Relaxed structures from a DFT study of a vacancy on N's site in Si3N4 (P63/m); 2c (on the threefold axis) N site

They can include metastable forms, forms that only their symmetry keeps from distorting, and reference structures, such as a clean host or a free molecule. Many lattices were held, and may come from another functional.

A supercell with the defect (47 N and 36 Si atoms, charge +1), relaxed in r2SCAN:
83
Lattice="3.8027 -6.5864 5.8111 -7.6053 0 5.8111 -3.8027 -6.5864 -5.8111" pbc="T T T"
N -2.782 -8.762 -2.184
N -6.177 -6.372 -2.185
N -2.426 -4.636 -2.171
N -1.014 -10.96 -0.723
Si -3.59 -9.262 -0.736
N -5.168 -8.551 -0.725
N -9.018 -6.788 -0.724
N -1.375 -6.811 -0.723
Si -6.217 -5.427 -0.728
Si -1.581 -5.07 -0.719
N -4.82 -4.398 -0.728
N -1.381 -1.977 -0.728
Si -0.208 -10.501 0.726
N -7.601 -8.781 0.739
N -2.757 -8.771 0.728
Si -6.011 -8.101 0.723
Si -8.986 -7.744 0.723
Si -1.38 -7.739 0.727
N -6.191 -6.377 0.722
N -2.428 -4.636 0.727
Si -4.007 -3.912 0.728
N -3.799 -2.195 0.715
Si -2.207 -1.517 0.728
Si -2.419 -12.012 2.176
Si -5.389 -11.657 2.173
N -3.797 -10.974 2.177
N -1.015 -10.959 2.175
Si -3.592 -9.262 2.187
N -5.172 -8.552 2.176
N -9.015 -6.792 2.176
N -1.373 -6.81 2.175
Si -6.217 -5.428 2.173
Si 1.385 -5.426 2.187
Si -9.19 -5.069 2.187
Si -1.582 -5.068 2.176
N -7.605 -4.39 2.177
N -4.82 -4.404 2.178
N 0.006 -4.393 2.176
Si -7.395 -2.678 2.177
Si 0.21 -2.673 2.173
N -1.375 -1.974 2.178
N -6.225 -11.203 3.627
Si -7.803 -10.499 3.623
Si -0.198 -10.5 3.64
N 0.004 -8.781 3.577
N -2.796 -8.749 3.64
Si -6.013 -8.097 3.623
Si 1.593 -8.097 3.64
Si -8.989 -7.747 3.623
Si -1.383 -7.747 3.64
N -6.192 -6.378 3.627
N 1.432 -6.372 3.64
N -2.425 -4.634 3.626
Si -4.007 -3.915 3.631
N -6.598 -2.166 3.626
N -3.799 -2.195 3.64
Si -2.206 -1.515 3.631
Si -5.184 -1.155 3.631
N -7.601 -8.781 3.677
Si -5.388 -11.653 5.075
N -3.801 -10.976 5.085
Si -3.595 -9.264 5.092
N -5.205 -8.573 5.088
N -1.394 -6.796 5.083
Si -6.221 -5.428 5.075
Si 1.385 -5.423 5.092
Si -1.587 -5.071 5.083
N -7.601 -4.393 5.085
N -4.817 -4.418 5.086
N 0.006 -4.389 5.085
Si -7.396 -2.672 5.083
N -6.231 -11.177 6.538
N -2.795 -8.749 6.538
Si -6.004 -8.104 6.538
Si -1.379 -7.742 6.539
N -6.212 -6.396 6.538
N 1.432 -6.373 6.538
N -2.422 -4.618 6.533
Si -4.005 -3.912 6.534
N -6.586 -2.175 6.533
N -5.205 -8.574 7.987
N -1.399 -6.792 7.99
N -4.815 -4.413 7.987

A supercell with the defect (119 N and 90 Si atoms, charge +1), relaxed in r2SCAN:
209
Lattice="0 -13.1728 0 -11.408 -6.5864 0 0 0 -14.5277" pbc="T T T"
N -10.038 -17.761 -13.801
N -6.6 -15.336 -13.801
Si -9.809 -14.692 -13.801
Si -5.183 -14.326 -13.801
N -10.021 -12.985 -13.801
N -2.376 -12.962 -13.801
N -6.228 -11.201 -13.801
Si -7.813 -10.499 -13.801
Si -0.213 -10.503 -13.801
N -10.389 -8.765 -13.801
N -7.605 -8.782 -13.801
N -2.758 -8.772 -13.801
Si -6.014 -8.103 -13.801
Si -8.988 -7.743 -13.801
Si -1.385 -7.736 -13.801
N -6.199 -6.38 -13.801
N -2.432 -4.634 -13.801
Si -4.015 -3.912 -13.801
N -3.803 -2.195 -13.801
Si -2.21 -1.521 -13.801
N -7.608 -17.563 -12.353
Si -7.396 -15.852 -12.351
N -9.009 -15.16 -12.353
Si -2.425 -12.014 -12.351
N -8.622 -11.009 -12.352
N -3.801 -10.975 -12.353
N -1.019 -10.963 -12.353
N -5.169 -8.549 -12.353
N -9.025 -6.788 -12.352
N -1.38 -6.809 -12.353
Si -1.587 -5.066 -12.351
N 0.001 -4.394 -12.353
Si -9.195 -18.239 -12.339
N -5.207 -13.377 -12.349
Si -10.028 -12.016 -12.339
Si -5.396 -11.654 -12.348
Si -11.198 -9.259 -12.348
Si -3.593 -9.263 -12.339
Si -6.223 -5.432 -12.348
N -4.825 -4.407 -12.349
N -1.376 -1.975 -12.349
N 0 -8.782 -10.953
N -10.034 -17.791 -10.893
N -6.601 -15.337 -10.902
Si -9.819 -14.685 -10.888
Si -5.185 -14.328 -10.896
N -9.997 -12.967 -10.893
N -2.376 -12.96 -10.902
N -6.228 -11.202 -10.897
Si -7.814 -10.5 -10.896
Si -0.203 -10.499 -10.888
N -10.39 -8.764 -10.897
N -7.605 -8.782 -10.907
N -2.785 -8.761 -10.893
Si -6.013 -8.103 -10.896
Si -8.989 -7.742 -10.896
Si -1.386 -7.748 -10.888
N -6.198 -6.379 -10.897
N -2.43 -4.635 -10.902
Si -4.013 -3.913 -10.896
N -3.802 -2.195 -10.898
Si -2.21 -1.518 -10.896
Si -9.195 -18.244 -9.438
Si -7.399 -15.847 -9.442
N -8.988 -15.146 -9.445
N -5.21 -13.38 -9.445
Si -10.024 -12.013 -9.438
Si -2.419 -12.015 -9.442
Si -5.394 -11.655 -9.442
N -8.622 -10.997 -9.444
N -3.802 -10.977 -9.447
N -1.017 -10.989 -9.445
Si -11.199 -9.26 -9.442
Si -3.597 -9.261 -9.438
N -5.179 -8.554 -9.444
N -9.016 -6.794 -9.444
N -1.403 -6.797 -9.445
Si -6.223 -5.43 -9.442
Si -1.59 -5.07 -9.442
N -7.606 -4.39 -9.447
N -4.821 -4.409 -9.445
N 0 -4.392 -9.447
N -1.377 -1.971 -9.445
N -10.033 -17.791 -7.99
N -6.591 -15.345 -7.992
Si -9.817 -14.689 -7.988
Si -5.184 -14.329 -7.99
N -9.997 -12.966 -7.99
N -2.388 -12.965 -7.992
N -6.229 -11.204 -7.991
Si -7.813 -10.498 -7.989
Si -0.207 -10.499 -7.988
N -10.391 -8.763 -7.991
N -7.605 -8.782 -7.993
N -2.786 -8.761 -7.99
N 0 -8.782 -8.001
Si -6.015 -8.103 -7.99
Si -8.988 -7.744 -7.99
Si -1.383 -7.744 -7.988
N -6.196 -6.379 -7.991
N -2.428 -4.622 -7.992
Si -4.012 -3.912 -7.99
N -3.803 -2.195 -7.991
Si -2.211 -1.519 -7.99
Si -9.195 -18.243 -6.537
Si -7.396 -15.847 -6.537
N -8.983 -15.144 -6.537
N -5.211 -13.38 -6.537
Si -10.025 -12.015 -6.537
Si -2.421 -12.017 -6.537
Si -5.394 -11.655 -6.537
N -8.622 -10.997 -6.537
N -3.802 -10.977 -6.537
N -1.018 -10.994 -6.537
Si -11.199 -9.26 -6.537
Si -3.596 -9.261 -6.537
N -5.179 -8.555 -6.537
N -9.015 -6.794 -6.537
N -1.407 -6.794 -6.537
Si -6.223 -5.43 -6.537
Si -1.591 -5.068 -6.537
N -7.606 -4.391 -6.537
N -4.821 -4.41 -6.537
N 0 -4.391 -6.537
N -1.376 -1.97 -6.537
N -10.033 -17.791 -5.085
N -6.591 -15.345 -5.082
Si -9.817 -14.689 -5.087
Si -5.184 -14.329 -5.084
N -9.997 -12.966 -5.085
N -2.388 -12.965 -5.082
N -6.229 -11.204 -5.084
Si -7.813 -10.498 -5.085
Si -0.207 -10.499 -5.087
N -10.391 -8.763 -5.084
N -7.605 -8.782 -5.082
N -2.786 -8.761 -5.085
N 0 -8.782 -5.073
Si -6.015 -8.103 -5.085
Si -8.988 -7.744 -5.085
Si -1.383 -7.744 -5.087
N -6.196 -6.379 -5.084
N -2.428 -4.622 -5.082
Si -4.012 -3.912 -5.084
N -3.803 -2.195 -5.083
Si -2.211 -1.519 -5.084
Si -9.195 -18.244 -3.637
Si -7.399 -15.847 -3.632
N -8.988 -15.146 -3.629
N -5.21 -13.38 -3.63
Si -10.024 -12.013 -3.637
Si -2.419 -12.015 -3.632
Si -5.394 -11.655 -3.632
N -8.621 -10.997 -3.63
N -3.802 -10.977 -3.627
N -1.017 -10.989 -3.629
Si -11.199 -9.26 -3.632
Si -3.597 -9.261 -3.637
N -5.179 -8.554 -3.63
N -9.016 -6.794 -3.63
N -1.403 -6.797 -3.629
Si -6.223 -5.43 -3.632
Si -1.59 -5.07 -3.632
N -7.606 -4.39 -3.627
N -4.821 -4.409 -3.63
N 0 -4.392 -3.627
N -1.377 -1.971 -3.63
N -10.033 -17.791 -2.181
N -6.602 -15.337 -2.173
Si -9.819 -14.685 -2.186
Si -5.185 -14.328 -2.178
N -9.997 -12.967 -2.181
N -2.376 -12.96 -2.172
N -6.228 -11.202 -2.177
Si -7.814 -10.5 -2.178
Si -0.202 -10.499 -2.186
N -10.39 -8.764 -2.177
N -7.605 -8.782 -2.168
N -2.785 -8.761 -2.181
Si -6.013 -8.103 -2.178
Si -8.989 -7.742 -2.178
Si -1.386 -7.748 -2.186
N -6.198 -6.379 -2.177
N -2.43 -4.635 -2.172
Si -4.013 -3.913 -2.178
N -3.802 -2.195 -2.177
Si -2.21 -1.518 -2.178
N 0 -8.782 -2.121
Si -9.195 -18.239 -0.735
N -7.608 -17.563 -0.721
Si -7.396 -15.852 -0.724
N -9.009 -15.16 -0.721
N -5.207 -13.377 -0.725
Si -10.028 -12.016 -0.735
Si -2.424 -12.014 -0.723
Si -5.396 -11.654 -0.726
N -8.622 -11.009 -0.722
N -3.801 -10.975 -0.721
N -1.019 -10.963 -0.721
Si -11.198 -9.259 -0.726
Si -3.593 -9.263 -0.735
N -5.169 -8.549 -0.722
N -9.025 -6.788 -0.722
N -1.38 -6.809 -0.721
Si -6.223 -5.432 -0.726
Si -1.587 -5.066 -0.723
N -4.825 -4.407 -0.725
N 0.001 -4.394 -0.721
N -1.376 -1.975 -0.725

A supercell with the defect (47 N and 36 Si atoms, charge +1), relaxed in HSE06:
83
Lattice="3.7991 -6.5802 5.8041 -7.5982 0 5.8041 -3.7991 -6.5802 -5.8041" pbc="T T T"
N -2.781 -8.754 -2.18
N -6.174 -6.368 -2.181
N -2.43 -4.632 -2.167
N -1.019 -10.948 -0.72
Si -3.587 -9.255 -0.733
N -5.164 -8.544 -0.722
N -9.013 -6.78 -0.722
N -1.374 -6.805 -0.72
Si -6.217 -5.424 -0.726
Si -1.584 -5.065 -0.717
N -4.821 -4.394 -0.725
N -1.382 -1.977 -0.725
Si -0.214 -10.49 0.727
N -7.598 -8.774 0.739
N -2.752 -8.766 0.728
Si -6.009 -8.096 0.723
Si -8.98 -7.736 0.724
Si -1.379 -7.731 0.727
N -6.189 -6.373 0.723
N -2.431 -4.632 0.728
Si -4.009 -3.909 0.729
N -3.799 -2.193 0.716
Si -2.209 -1.518 0.729
Si -2.421 -12.002 2.175
Si -5.388 -11.644 2.172
N -3.797 -10.964 2.176
N -1.02 -10.947 2.173
Si -3.59 -9.255 2.185
N -5.169 -8.545 2.174
N -9.01 -6.784 2.174
N -1.372 -6.804 2.173
Si -6.217 -5.424 2.172
Si 1.378 -5.424 2.185
Si -9.186 -5.062 2.185
Si -1.585 -5.063 2.175
N -7.602 -4.387 2.176
N -4.821 -4.401 2.177
N 0.001 -4.39 2.175
Si -7.39 -2.676 2.175
Si 0.208 -2.672 2.172
N -1.377 -1.974 2.177
N -6.225 -11.193 3.624
Si -7.802 -10.49 3.619
Si -0.203 -10.49 3.637
N 0 -8.774 3.572
N -2.796 -8.741 3.637
Si -6.01 -8.092 3.62
Si 1.588 -8.092 3.637
Si -8.982 -7.739 3.62
Si -1.384 -7.74 3.637
N -6.19 -6.375 3.624
N 1.427 -6.368 3.637
N -2.428 -4.63 3.623
Si -4.009 -3.911 3.628
N -6.595 -2.163 3.623
N -3.799 -2.193 3.638
Si -2.207 -1.516 3.629
Si -5.181 -1.153 3.629
N -7.598 -8.774 3.675
Si -5.388 -11.639 5.071
N -3.802 -10.966 5.08
Si -3.594 -9.256 5.087
N -5.205 -8.568 5.084
N -1.395 -6.788 5.079
Si -6.222 -5.426 5.071
Si 1.379 -5.42 5.087
Si -1.589 -5.065 5.078
N -7.598 -4.39 5.08
N -4.817 -4.416 5.082
N 0.002 -4.385 5.08
Si -7.391 -2.671 5.078
N -6.229 -11.16 6.532
N -2.796 -8.739 6.532
Si -6.004 -8.1 6.531
Si -1.38 -7.734 6.533
N -6.215 -6.394 6.532
N 1.427 -6.369 6.532
N -2.424 -4.614 6.527
Si -4.007 -3.909 6.527
N -6.583 -2.174 6.527
N -5.205 -8.57 7.977
N -1.401 -6.785 7.981
N -4.816 -4.411 7.978

A supercell with the defect (47 N and 36 Si atoms, charge +1), relaxed in PBEsol:
83
Lattice="3.8129 -6.6042 5.8211 -7.6259 0 5.8211 -3.8129 -6.6042 -5.8211" pbc="T T T"
N -2.782 -8.784 -2.187
N -6.199 -6.4 -2.188
N -2.446 -4.644 -2.172
N -1.032 -10.988 -0.722
Si -3.588 -9.29 -0.735
N -5.176 -8.583 -0.724
N -9.043 -6.795 -0.724
N -1.374 -6.821 -0.722
Si -6.246 -5.451 -0.729
Si -1.594 -5.076 -0.718
N -4.849 -4.41 -0.727
N -1.382 -1.995 -0.727
Si -0.226 -10.508 0.729
N -7.626 -8.806 0.744
N -2.749 -8.795 0.73
Si -6.027 -8.135 0.726
Si -9.006 -7.756 0.726
Si -1.362 -7.76 0.73
N -6.216 -6.405 0.724
N -2.447 -4.642 0.73
Si -4.034 -3.921 0.731
N -3.813 -2.201 0.716
Si -2.213 -1.533 0.731
Si -2.435 -12.053 2.181
Si -5.411 -11.677 2.178
N -3.81 -11.004 2.182
N -1.034 -10.987 2.18
Si -3.591 -9.289 2.192
N -5.181 -8.584 2.18
N -9.04 -6.799 2.18
N -1.372 -6.82 2.18
Si -6.247 -5.452 2.178
Si 1.376 -5.454 2.192
Si -9.225 -5.069 2.192
Si -1.595 -5.073 2.181
N -7.63 -4.402 2.182
N -4.849 -4.417 2.184
N 0.002 -4.407 2.181
Si -7.408 -2.687 2.181
Si 0.219 -2.684 2.178
N -1.376 -1.991 2.184
N -6.254 -11.225 3.634
Si -7.841 -10.527 3.63
Si -0.215 -10.527 3.647
N -2.798 -8.769 3.649
N 0 -8.806 3.575
Si -6.027 -8.131 3.63
Si 1.598 -8.131 3.647
Si -9.009 -7.758 3.63
Si -1.383 -7.759 3.647
N -6.216 -6.407 3.634
N 1.432 -6.4 3.649
N -2.443 -4.641 3.633
Si -4.034 -3.925 3.639
N -6.61 -2.168 3.634
Si -2.21 -1.532 3.64
Si -5.194 -1.148 3.64
N -7.626 -8.805 3.691
N -3.813 -2.201 3.65
Si -5.413 -11.67 5.087
N -3.816 -11.005 5.096
Si -3.598 -9.291 5.103
N -5.219 -8.608 5.099
N -1.395 -6.804 5.094
Si -6.251 -5.456 5.086
Si 1.379 -5.447 5.103
Si -1.598 -5.073 5.093
N -7.626 -4.407 5.096
N -4.845 -4.435 5.097
N 0.003 -4.401 5.095
Si -7.408 -2.684 5.093
N -2.439 -4.623 6.545
Si -4.032 -3.922 6.547
N -6.597 -2.18 6.546
N -6.261 -11.19 6.552
N -2.797 -8.768 6.551
Si -6.036 -8.149 6.55
Si -1.378 -7.754 6.552
N -6.242 -6.43 6.551
N 1.431 -6.402 6.551
N -5.219 -8.61 8.001
N -1.401 -6.8 8.005
N -4.844 -4.429 8.001
